Hg2Pb2SSe3 (P3m1)

Hg2Pb2SSe3 was derived from Mg2Cd2SSe3 (P3m1; itself made from CdSe by substitution) by replacing Cd by Pb, then replacing Mg by Hg.

Method
VASP relaxed the cell in HSE06, with PBE PAW potentials (S, Se, Hg, Pb_d), a 450 eV cutoff, Gaussian smearing of 0.02 eV, 25% exact exchange screened at 0.2 1/Å, and energies, forces and stresses corrected to twice the k-points along each axis by r2SCAN's change. A copy was also relaxed with r2SCAN (VASP).

Computing times, on virtual CPUs of a shared Intel Xeon server
Method | k-points | One run
HSE06 (VASP) | 5×5×2 | not given
r2SCAN (VASP) | 7×7×2 | not given
GLLB-SC (GPAW) | 7×7×2 | 2.7 min on 2 CPUs
M05-2X (VASP) | 4×4×1 | not given
One run is the wall time to compute the 8-atom cell from scratch, at fixed geometry with those k-points, plus any analysis of its bands, orbitals and charges, which differs between methods. Semilocal runs correct the energies, forces and stresses of HSE06 (VASP) for a coarse k-mesh, and a single run's time leaves them out.

A machine-learned potential finds that this structure, once disturbed, distorts and gains at least 44 meV per atom. Spin-orbit coupling is left out of the properties listed below, though the crystal holds Hg and Pb. The formation energy's elemental references include the S8 molecule. The HSE06 k-mesh is coarse, which can put its gap about 0.05 eV off.

Structure
The crystal is trigonal (P3m1). Its primitive cell in extended XYZ format, in Å:
8
Lattice="4.3908 0 0 -2.1954 3.8026 0 0 0 15.9497" pbc="T T T"
Hg 2.195 1.268 12.265
Hg 0 2.535 15.812
S 0 2.535 2.528
Se 2.195 1.268 6.817
Se 2.195 1.268 15.024
Se 0 2.535 11.434
Pb 2.195 1.268 3.685
Pb 0 2.535 8.223

Stability
At 0 K, the machine-learned potential MACE-MPA-0 finds a vibration that is very soft or unstable.

Properties
Property | Method and value
Band gap (eV) | HSE06 gives 0.90, r2SCAN gives 0.47
Formation energy (eV/atom) | HSE06 gives −0.339, r2SCAN gives −0.340
Volume per atom (Å³) | HSE06 gives 33.29, r2SCAN gives 33.24
Harmonic-mean electron mass (m_e) | r2SCAN gives 0.099

In HSE06 the gap is direct; the valence edge is mainly Se p; the conduction edge is mainly Hg s and Se s. M05-2X typically makes a semiconductor's gap 2.1 eV too wide. The hybrid M05-2X in the program VASP disagrees on the band gap, giving 3.19 eV. SOGGA11 in the program VASP disagrees on the volume per atom, giving 36.62 Å³.